Relaxed structures: Li2AgSn

In Li2AgSn, every Sn atom was replaced by Al, Cd or Pb. Each began in the structure of Li2AgSn, and the atoms and the lattice relaxed within its symmetry.

Li2AgPb (F-43m), relaxed in PBEsol (GPAW):
{"group": "F-43m", "cell": {"a": 6.634}, "sites": [["Ag", "4d", 0.25, 0.25, 0.75], ["Li", "4b", 0, 0, 0.5], ["Li", "4c", 0.25, 0.25, 0.25], ["Pb", "4a", 0, 0, 0]]}

Li2AgAl (F-43m), held on the lattice of Li2AgSn, relaxed in PBEsol (GPAW):
{"group": "F-43m", "cell": {"a": 6.49}, "sites": [["Ag", "4d", 0.25, 0.25, 0.75], ["Al", "4a", 0, 0, 0], ["Li", "4b", 0, 0, 0.5], ["Li", "4c", 0.25, 0.25, 0.25]]}
